Monoclinic EuNi8Ge3 from first principles

The starting structure is that of GdNi8Si3 (C2/c), with Gd replaced by Eu, and Si replaced by Ge.

VASP relaxed the atoms and the lattice in PBE+U, with PBE PAW potentials (Ni_pv, Ge_d, Eu), a 520 eV cutoff, Gaussian smearing of 0.1 eV, U = 6 eV on Eu f and 5×5×4 k-points along the computed cell's own vectors. The spins are collinear and spin–orbit coupling is left out, so no moment has an orbital part. An atom's moment is the part within a sphere round it, so the atoms' moments needn't add up to the cell's.

Computing times, on virtual CPUs of a shared server
Method | k-points | Work | Runs | Total CPU time
PBE+U (VASP) | 5×5×4 | 1 cell of 24 atoms, relaxed | 2 | 62 h
A total includes any relaxation, mostly from another method's geometry, and further runs for band edges, spin states, other properties or references, whose cells and meshes can differ.

The PBE+U formation energy is against the pure elements, each relaxed by the same method, and has no fitted corrections. In a test on known compounds, such values lay typically 0.05 eV per atom from measured enthalpies, and over 0.18 in one case of ten. It doesn't show whether the crystal is stable against other compounds.

The crystal is monoclinic (C2/c). Its 24-atom cell in POSCAR format:
EuNi8Ge3
1.0
3.2384 -7.0553 0.0025
3.2384 7.0553 0.0025
-3.0768 0 6.9875
Ni Ge Eu
16 6 2
Direct
0.8079 0.1393 0.0812
0.8607 0.1921 0.4188
0.1921 0.8607 0.9188
0.1393 0.8079 0.5812
0.4327 0.8536 0.1657
0.1464 0.5673 0.3343
0.5673 0.1464 0.8343
0.8536 0.4327 0.6657
0.5657 0.7296 0.4259
0.2704 0.4343 0.0741
0.4343 0.2704 0.5741
0.7296 0.5657 0.9259
0.1235 0.8765 0.25
0.8765 0.1235 0.75
0 0 0.5
0 0 0
0.7128 0.8001 0.165
0.1999 0.2872 0.335
0.2872 0.1999 0.835
0.8001 0.7128 0.665
0.5 0 0.5
0 0.5 0
0.6316 0.3684 0.25
0.3684 0.6316 0.75

Spin moments in μB, in the same order of atoms:
PBE+U: −0.02 −0.02 −0.02 −0.02 −0.01 −0.01 −0.01 −0.01 0.00 0.00 0.00 0.00 −0.01 −0.01 0.00 0.00 0.00 0.00 0.00 0.00 0.00 0.00 6.66 6.66

Net spin moment of the 24-atom cell: PBE+U gives 13.97 μB
Formation energy: PBE+U gives −0.312 eV/atom
Volume: PBE+U gives 13.31 Å³ per atom

In PBE+U the state given has parallel spins, and no gap or one of under 0.1 eV. Its spins started with sizes of 1.5 μB on Ni and 7 μB on Eu. The crystal was relaxed from a start with the spin of Eu opposed to those of the 3d metals. No other order was tried, so the true one is left open. The relaxation kept the symmetry of the atoms and their starting spins. Any distortions of under 0.02 Å were then averaged out.